Crystal record: Zr2Ti2Zn (Cmmm)

This crystal was built from Zr4Ag (I4/mmm) by making a 1 + 1 superlattice of Zr and Ti (110) planes ({100} on the underlying cubic axes), then replacing Ag by Zn.

Method
The geometry is from r2SCAN (500 eV cutoff) under symmetry constraints. Values from the hybrid HSE06 and PBEsol follow a separate relaxation.

Computing times, on virtual CPUs of a shared AMD EPYC server
Method | k-points | One run
r2SCAN | 8×8×8 | 2.9 min on 1 CPU
PBEsol | 8×8×8 | 94 s on 1 CPU
r2SCAN+SOC | 8×8×8 | 3 min on 4 CPUs
HSE06 | 8×8×8 | 81 s on 16 CPUs
One run is the wall time to compute the 10-atom cell from scratch, at fixed geometry with those k-points, plus any analysis of its bands, orbitals and charges, which differs between methods.

HSE06 tends to make a metal's bands too wide and its moments too large, so a GGA is often nearer to measurement. The density of states is a broadened average over interpolated bands, and can be 20% or more from the value at the Fermi level itself.

Structure
The crystal is orthorhombic, Cmmm (No. 65), with a = 4.334 Å, b = 20.519 Å, c = 4.283 Å. Its sites are Ti 4i (0, 0.1944, 0), 4i (0, 0.4089, 0); Zr 4j (0, 0.3023, 1/2), 4j (0, 0.0913, 1/2); Zn 2a (0, 0, 0), 2c (0, 1/2, 1/2).

Properties
Formation energy (eV/atom): r2SCAN gives −0.049, HSE06 gives −0.019, PBEsol gives −0.054
Volume per atom (Å³): r2SCAN gives 19.05, HSE06 gives 19.21, PBEsol gives 18.33
Bulk modulus (GPa): r2SCAN gives 102, PBEsol gives 106
Density of states at E_F (states/eV per atom): r2SCAN gives 1.15, HSE06 gives 0.77, PBEsol gives 1.16
Shear modulus (GPa): r2SCAN gives 36, PBEsol gives 36
Debye temperature from elasticity (K): r2SCAN gives 309, PBEsol gives 303

It has no band gap in r2SCAN, and the states at the Fermi level are mainly Ti d and Zr d. It has none in HSE06 either.

Stability
At 0 K, PBEsol finds no imaginary vibration at the zone centre, though the machine-learned potential PET-OMat-S finds a vibration that is very soft or unstable.